Relaxed structures: Co2Cu5

In Co2Cu5, every Co atom was replaced by Ni or Ir. Each began in the structure of Co2Cu5, and the atoms and the lattice relaxed within its symmetry.

Co2Cu5 (R-3m), spin-polarized, relaxed in optPBE-vdW (VASP):
{"group": "R-3m", "cell": {"a": 2.543, "c": 44.141}, "sites": [["Co", "6c", 0, 0, 0.3551], ["Cu", "3b", 0, 0, 0.5], ["Cu", "6c", 0, 0, 0.07], ["Cu", "6c", 0, 0, 0.2151]]}

Ni2Cu5 (R-3m), spin-polarized, relaxed in PBEsol (VASP):
{"group": "R-3m", "cell": {"a": 2.495, "c": 42.982}, "sites": [["Cu", "3b", 0, 0, 0.5], ["Cu", "6c", 0, 0, 0.0701], ["Cu", "6c", 0, 0, 0.215], ["Ni", "6c", 0, 0, 0.3562]]}

Ni2Cu5 (R-3m), spin-polarized, relaxed in optPBE-vdW (VASP):
{"group": "R-3m", "cell": {"a": 2.549, "c": 43.947}, "sites": [["Cu", "3b", 0, 0, 0.5], ["Cu", "6c", 0, 0, 0.0699], ["Cu", "6c", 0, 0, 0.2152], ["Ni", "6c", 0, 0, 0.3561]]}

Ni2Cu5 (R-3m), spin-polarized, relaxed in r2SCAN (VASP):
{"group": "R-3m", "cell": {"a": 2.506, "c": 43.174}, "sites": [["Cu", "3b", 0, 0, 0.5], ["Cu", "6c", 0, 0, 0.0701], ["Cu", "6c", 0, 0, 0.215], ["Ni", "6c", 0, 0, 0.356]]}

Ir2Cu5 (R-3m), relaxed in optPBE-vdW (VASP):
{"group": "R-3m", "cell": {"a": 2.685, "c": 44.353}, "sites": [["Cu", "3b", 0, 0, 0.5], ["Cu", "6c", 0, 0, 0.0746], ["Cu", "6c", 0, 0, 0.2128], ["Ir", "6c", 0, 0, 0.3586]]}

Ir2Cu5 (R-3m), relaxed in r2SCAN (VASP):
{"group": "R-3m", "cell": {"a": 2.648, "c": 43.612}, "sites": [["Cu", "3b", 0, 0, 0.5], ["Cu", "6c", 0, 0, 0.075], ["Cu", "6c", 0, 0, 0.2126], ["Ir", "6c", 0, 0, 0.3588]]}

Ir2Cu5 (R-3m), held on the lattice of Co2Cu5, relaxed in PBEsol (VASP):
{"group": "R-3m", "cell": {"a": 2.493, "c": 43.143}, "sites": [["Cu", "3b", 0, 0, 0.5], ["Cu", "6c", 0, 0, 0.0758], ["Cu", "6c", 0, 0, 0.2122], ["Ir", "6c", 0, 0, 0.3594]]}

Ir2Cu5 (R-3m), held on the lattice of Co2Cu5, relaxed in optPBE-vdW (VASP):
{"group": "R-3m", "cell": {"a": 2.543, "c": 44.142}, "sites": [["Cu", "3b", 0, 0, 0.5], ["Cu", "6c", 0, 0, 0.0755], ["Cu", "6c", 0, 0, 0.2124], ["Ir", "6c", 0, 0, 0.3592]]}

Ir2Cu5 (R-3m), held on the lattice of Co2Cu5, relaxed in r2SCAN (VASP):
{"group": "R-3m", "cell": {"a": 2.507, "c": 43.436}, "sites": [["Cu", "3b", 0, 0, 0.5], ["Cu", "6c", 0, 0, 0.0758], ["Cu", "6c", 0, 0, 0.2122], ["Ir", "6c", 0, 0, 0.3594]]}
